Relaxed structures: Mg3Sb2

Biaxial strain was applied to Mg3Sb2 in the (10-10) plane. Positive strain is tensile. The atoms and the rest of the lattice relaxed, so that the only stress is the imposed one.

Mg3Sb2 (P-3m1), -1% biaxial strain in the (10-10) plane, relaxed in PBEsol (VASP):
{"group": "C2/m", "cell": {"a": 7.96, "b": 4.51, "c": 7.113, "beta": 90.28}, "sites": [["Mg", "2a", 0, 0, 0], ["Mg", "4i", 0.1648, 0.5, 0.6332], ["Sb", "4i", 0.1653, 0.5, 0.223]]}

Mg3Sb2 (P-3m1), -2% biaxial strain in the (10-10) plane, relaxed in PBEsol (VASP):
{"group": "C2/m", "cell": {"a": 8.042, "b": 4.464, "c": 7.041, "beta": 90.5}, "sites": [["Mg", "2a", 0, 0, 0], ["Mg", "4i", 0.1629, 0.5, 0.6344], ["Sb", "4i", 0.164, 0.5, 0.2222]]}

Mg3Sb2 (P-3m1), -3% biaxial strain in the (10-10) plane, relaxed in PBEsol (VASP):
{"group": "C2/m", "cell": {"a": 8.121, "b": 4.419, "c": 6.969, "beta": 90.69}, "sites": [["Mg", "2a", 0, 0, 0], ["Mg", "4i", 0.161, 0.5, 0.6355], ["Sb", "4i", 0.163, 0.5, 0.2216]]}

Mg3Sb2 (P-3m1), -3% biaxial strain in the (10-10) plane, other dimensions held, relaxed in PBEsol (VASP):
{"group": "C2/m", "cell": {"a": 7.89, "b": 4.419, "c": 6.969, "beta": 90.0}, "sites": [["Mg", "2a", 0, 0, 0], ["Mg", "4i", 0.1632, 0.5, 0.6331], ["Sb", "4i", 0.1658, 0.5, 0.2204]]}
